Relaxed structures: Ni3Cu

One point defect at a time was put into Ni3Cu: Ni vacancy (next to 4 Cu and 8 Ni); Cu-on-Ni antisite (next to 3 Cu and 9 Ni). The perfect cell has 36 atoms. Its lattice was held, and the atoms relaxed.

Ni3Cu (C2/m), spin-polarized, relaxed in r2SCAN:
{"group": "C2/m", "cell": {"a": 8.214, "b": 2.469, "c": 4.294, "beta": 100.07}, "sites": [["Cu", "2d", 0, 0.5, 0.5], ["Ni", "2a", 0, 0, 0], ["Ni", "4i", 0.2478, 0.5, 0.2459]]}

A neutral Ni vacancy (next to 4 Cu and 8 Ni) in Ni3Cu (C2/m), 36-atom cell, spin-polarized, relaxed in r2SCAN:
{"group": "C2/m", "cell": {"a": 12.88, "b": 7.407, "c": 8.578, "beta": 109.44}, "sites": [["Cu", "2c", 0, 0, 0.5], ["Cu", "4h", 0, 0.3334, 0.5], ["Cu", "4i", 0.1658, 0.5, 0.1653], ["Cu", "8j", 0.1634, 0.1643, 0.1628], ["Ni", "4g", 0, 0.3308, 0], ["Ni", "4i", 0.0012, 0.5, 0.7531], ["Ni", "4i", 0.1658, 0, 0.9131], ["Ni", "4i", 0.1662, 0, 0.4174], ["Ni", "4i", 0.1683, 0.5, 0.6676], ["Ni", "8j", 0.0012, 0.1649, 0.7548], ["Ni", "8j", 0.1661, 0.3321, 0.9136], ["Ni", "8j", 0.167, 0.1668, 0.6671], ["Ni", "8j", 0.167, 0.3332, 0.4182]]}

A neutral Ni vacancy (next to 4 Cu and 8 Ni) in Ni3Cu (C2/m), 36-atom cell, spin-polarized, relaxed in PBEsol:
{"group": "C2/m", "cell": {"a": 12.816, "b": 7.384, "c": 8.536, "beta": 109.42}, "sites": [["Cu", "2c", 0, 0, 0.5], ["Cu", "4h", 0, 0.3332, 0.5], ["Cu", "4i", 0.1662, 0.5, 0.1656], ["Cu", "8j", 0.1633, 0.1642, 0.1625], ["Ni", "4g", 0, 0.3315, 0], ["Ni", "4i", 0.0011, 0.5, 0.7532], ["Ni", "4i", 0.166, 0, 0.9135], ["Ni", "4i", 0.1663, 0, 0.4173], ["Ni", "4i", 0.1683, 0.5, 0.6674], ["Ni", "8j", 0.0013, 0.1647, 0.7554], ["Ni", "8j", 0.1662, 0.3324, 0.9136], ["Ni", "8j", 0.167, 0.3328, 0.418], ["Ni", "8j", 0.1671, 0.1668, 0.667]]}

A neutral Cu-on-Ni antisite (next to 3 Cu and 9 Ni) in Ni3Cu (C2/m), 36-atom cell, spin-polarized, relaxed in r2SCAN:
36
Lattice="0 -7.4071 0 -4.8543 3.7035 4.2316 -7.4672 0 -4.222" pbc="T T T"
Ni -7.467 0 -4.221
Cu -7.839 -6.17 -2.108
Cu -3.74 -4.941 -2.105
Cu -7.84 -3.704 -2.108
Cu -3.74 -2.466 -2.105
Cu -7.839 -1.237 -2.108
Cu -3.737 0 -2.109
Cu -5.968 0 -1.052
Ni -1.853 -6.172 -1.038
Ni -5.955 -4.923 -1.034
Ni -10.06 -3.704 -1.034
Ni -1.855 -3.704 -1.039
Ni -5.955 -2.485 -1.034
Ni -10.064 -1.235 -1.039
Ni -1.853 -1.235 -1.038
Ni -10.064 1.235 -1.039
Ni -0.004 -4.937 -0.002
Ni -4.111 -3.704 0.003
Ni -8.209 -2.468 0.008
Ni -0.004 -2.47 -0.002
Ni -4.098 -1.234 0.016
Ni -8.226 0 0.02
Ni -4.098 1.234 0.016
Ni -8.209 2.468 0.008
Ni -2.251 -4.935 1.04
Ni -6.362 -3.704 1.049
Ni -10.468 -2.459 1.026
Ni -2.251 -2.472 1.04
Ni -10.473 0 1.039
Ni -2.254 0 1.041
Ni -10.468 2.459 1.026
Ni -6.368 -1.24 1.058
Ni -6.368 1.24 1.058
Cu -4.479 -4.937 2.119
Cu -4.479 -2.471 2.119
Cu -4.482 0 2.117

A neutral Cu-on-Ni antisite (next to 3 Cu and 9 Ni) in Ni3Cu (C2/m), 36-atom cell, spin-polarized, relaxed in PBEsol:
36
Lattice="0 -7.3838 0 -4.8298 3.6919 4.2114 -7.4302 0 -4.2027" pbc="T T T"
Ni -7.427 0 -4.2
Cu -7.802 -6.15 -2.099
Cu -3.72 -4.925 -2.097
Cu -7.801 -3.692 -2.098
Cu -3.72 -2.459 -2.097
Cu -7.802 -1.234 -2.099
Cu -3.716 0 -2.101
Ni -1.844 -6.154 -1.032
Ni -5.928 -4.911 -1.031
Ni -10.012 -3.692 -1.031
Ni -1.846 -3.692 -1.035
Ni -5.928 -2.473 -1.031
Ni -10.017 -1.23 -1.036
Ni -1.844 -1.23 -1.032
Cu -5.937 0 -1.047
Ni -10.017 1.23 -1.036
Ni -0.002 -4.921 -0.002
Ni -4.087 -3.692 0.005
Ni -8.169 -2.459 0.006
Ni -0.002 -2.462 -0.002
Ni -4.079 -1.233 0.014
Ni -8.186 0 0.016
Ni -4.079 1.233 0.014
Ni -8.169 2.459 0.006
Ni -2.24 -4.92 1.037
Ni -6.329 -3.692 1.044
Ni -10.414 -2.452 1.024
Ni -2.24 -2.464 1.037
Ni -10.422 0 1.04
Ni -2.241 0 1.038
Ni -10.414 2.452 1.024
Ni -6.334 -1.236 1.051
Ni -6.334 1.236 1.051
Cu -4.457 -4.921 2.109
Cu -4.457 -2.463 2.109
Cu -4.462 0 2.106
